Relaxed structures: Pd2CuSn4

In Pd2CuSn4, a fraction x of the Pd atoms was replaced by Au. Every composition used one cell of 14 atoms with 4 of these sites, and the atoms and the lattice relaxed.

Pd2CuSn4 (C2/m), relaxed in r2SCAN (doubtful: the k-mesh, or the interpolation on it, may be too coarse):
{"group": "C2/m", "cell": {"a": 7.434, "b": 4.308, "c": 9.429, "beta": 105.63}, "sites": [["Cu", "2a", 0, 0, 0], ["Pd", "4i", 0.0952, 0, 0.2856], ["Sn", "4i", 0.1213, 0.5, 0.864], ["Sn", "4i", 0.2003, 0, 0.6006]]}

Pd2CuSn4 (C2/m), relaxed in HSE06 (doubtful: the k-mesh, or the interpolation on it, may be too coarse):
{"group": "C2/m", "cell": {"a": 7.44, "b": 4.313, "c": 9.42, "beta": 105.72}, "sites": [["Cu", "2a", 0, 0, 0], ["Pd", "4i", 0.0959, 0, 0.2874], ["Sn", "4i", 0.1198, 0.5, 0.8602], ["Sn", "4i", 0.2004, 0, 0.6008]]}

Pd3AuCu2Sn8 (Pm), relaxed in PBEsol (doubtful: the k-mesh, or the interpolation on it, may be too coarse):
{"group": "Pm", "cell": {"a": 7.527, "b": 4.291, "c": 9.377, "beta": 105.32}, "sites": [["Au", "1a", 0.905, 0, 0.7162], ["Cu", "1a", 0.9991, 0, 0.001], ["Cu", "1b", 0.5044, 0.5, 0.0027], ["Pd", "1a", 0.0963, 0, 0.2853], ["Pd", "1b", 0.4021, 0.5, 0.7146], ["Pd", "1b", 0.5962, 0.5, 0.2875], ["Sn", "1a", 0.2038, 0, 0.5984], ["Sn", "1a", 0.3785, 0, 0.1374], ["Sn", "1a", 0.6142, 0, 0.8681], ["Sn", "1a", 0.8005, 0, 0.39], ["Sn", "1b", 0.1349, 0.5, 0.874], ["Sn", "1b", 0.2978, 0.5, 0.3939], ["Sn", "1b", 0.689, 0.5, 0.5966], ["Sn", "1b", 0.8781, 0.5, 0.1343]]}

Pd3AuCu2Sn8 (Pm), relaxed in HSE06 (doubtful: the k-mesh, or the interpolation on it, may be too coarse):
{"group": "Pm", "cell": {"a": 7.583, "b": 4.313, "c": 9.432, "beta": 105.25}, "sites": [["Au", "1a", 0.9048, 0, 0.7149], ["Cu", "1a", 0.999, 0, 0.0011], ["Cu", "1b", 0.5053, 0.5, 0.0026], ["Pd", "1a", 0.0966, 0, 0.2872], ["Pd", "1b", 0.4014, 0.5, 0.7123], ["Pd", "1b", 0.5963, 0.5, 0.2893], ["Sn", "1a", 0.2033, 0, 0.598], ["Sn", "1a", 0.3793, 0, 0.1415], ["Sn", "1a", 0.6126, 0, 0.8632], ["Sn", "1a", 0.8003, 0, 0.39], ["Sn", "1b", 0.1351, 0.5, 0.8707], ["Sn", "1b", 0.2978, 0.5, 0.3944], ["Sn", "1b", 0.6887, 0.5, 0.5961], ["Sn", "1b", 0.8794, 0.5, 0.1387]]}

PdAuCuSn4 (P2/m), relaxed in PBEsol (doubtful: the k-mesh, or the interpolation on it, may be too coarse):
{"group": "P2/m", "cell": {"a": 7.607, "b": 4.334, "c": 9.396, "beta": 105.02}, "sites": [["Au", "2m", 0.0954, 0, 0.2831], ["Cu", "1a", 0, 0, 0], ["Cu", "1e", 0.5, 0.5, 0], ["Pd", "2n", 0.4021, 0.5, 0.7129], ["Sn", "2m", 0.2053, 0, 0.6076], ["Sn", "2m", 0.3874, 0, 0.1345], ["Sn", "2n", 0.1339, 0.5, 0.8749], ["Sn", "2n", 0.3071, 0.5, 0.3995]]}

PdAuCuSn4 (P2/m), relaxed in HSE06 (doubtful: the k-mesh, or the interpolation on it, may be too coarse):
{"group": "P2/m", "cell": {"a": 7.664, "b": 4.363, "c": 9.46, "beta": 104.95}, "sites": [["Au", "2m", 0.0961, 0, 0.2844], ["Cu", "1a", 0, 0, 0], ["Cu", "1e", 0.5, 0.5, 0], ["Pd", "2n", 0.4005, 0.5, 0.7107], ["Sn", "2m", 0.2048, 0, 0.6071], ["Sn", "2m", 0.3899, 0, 0.139], ["Sn", "2n", 0.133, 0.5, 0.8707], ["Sn", "2n", 0.3078, 0.5, 0.3994]]}

PdAu3Cu2Sn8 (Pm), relaxed in PBEsol (doubtful: the k-mesh, or the interpolation on it, may be too coarse):
{"group": "Pm", "cell": {"a": 7.624, "b": 4.413, "c": 9.409, "beta": 105.28}, "sites": [["Au", "1a", 0.0927, 0, 0.2851], ["Au", "1a", 0.9062, 0, 0.7174], ["Au", "1b", 0.4074, 0.5, 0.7152], ["Cu", "1a", 0.002, 0, 0.0024], ["Cu", "1b", 0.4972, 0.5, 0.0011], ["Pd", "1b", 0.5964, 0.5, 0.2864], ["Sn", "1a", 0.2008, 0, 0.6024], ["Sn", "1a", 0.3862, 0, 0.1321], ["Sn", "1a", 0.625, 0, 0.8755], ["Sn", "1a", 0.7869, 0, 0.3879], ["Sn", "1b", 0.1256, 0.5, 0.8789], ["Sn", "1b", 0.3033, 0.5, 0.3904], ["Sn", "1b", 0.7034, 0.5, 0.5973], ["Sn", "1b", 0.867, 0.5, 0.1278]]}

PdAu3Cu2Sn8 (Pm), relaxed in HSE06 (doubtful: the k-mesh, or the interpolation on it, may be too coarse):
{"group": "Pm", "cell": {"a": 7.661, "b": 4.458, "c": 9.482, "beta": 105.29}, "sites": [["Au", "1a", 0.0934, 0, 0.2865], ["Au", "1a", 0.9053, 0, 0.7159], ["Au", "1b", 0.4065, 0.5, 0.7138], ["Cu", "1a", 0.0022, 0, 0.0023], ["Cu", "1b", 0.4968, 0.5, 0.0014], ["Pd", "1b", 0.5979, 0.5, 0.2886], ["Sn", "1a", 0.2011, 0, 0.6025], ["Sn", "1a", 0.3888, 0, 0.1366], ["Sn", "1a", 0.6228, 0, 0.8714], ["Sn", "1a", 0.7867, 0, 0.3878], ["Sn", "1b", 0.1233, 0.5, 0.874], ["Sn", "1b", 0.3033, 0.5, 0.3898], ["Sn", "1b", 0.7033, 0.5, 0.5973], ["Sn", "1b", 0.8685, 0.5, 0.132]]}

Au2CuSn4 (C2/m), relaxed in r2SCAN (doubtful: the k-mesh, or the interpolation on it, may be too coarse):
{"group": "C2/m", "cell": {"a": 7.713, "b": 4.479, "c": 9.551, "beta": 105.73}, "sites": [["Au", "4i", 0.0926, 0, 0.2836], ["Cu", "2a", 0, 0, 0], ["Sn", "4i", 0.1259, 0.5, 0.8783], ["Sn", "4i", 0.2039, 0, 0.6052]]}

Au2CuSn4 (C2/m), relaxed in PBEsol (doubtful: the k-mesh, or the interpolation on it, may be too coarse):
{"group": "C2/m", "cell": {"a": 7.688, "b": 4.458, "c": 9.461, "beta": 105.87}, "sites": [["Au", "4i", 0.0926, 0, 0.284], ["Cu", "2a", 0, 0, 0], ["Sn", "4i", 0.1263, 0.5, 0.878], ["Sn", "4i", 0.2042, 0, 0.6065]]}

Au2CuSn4 (C2/m), relaxed in HSE06 (doubtful: the k-mesh, or the interpolation on it, may be too coarse):
{"group": "C2/m", "cell": {"a": 7.73, "b": 4.514, "c": 9.509, "beta": 105.7}, "sites": [["Au", "4i", 0.0928, 0, 0.2858], ["Cu", "2a", 0, 0, 0], ["Sn", "4i", 0.1237, 0.5, 0.8732], ["Sn", "4i", 0.2058, 0, 0.6066]]}
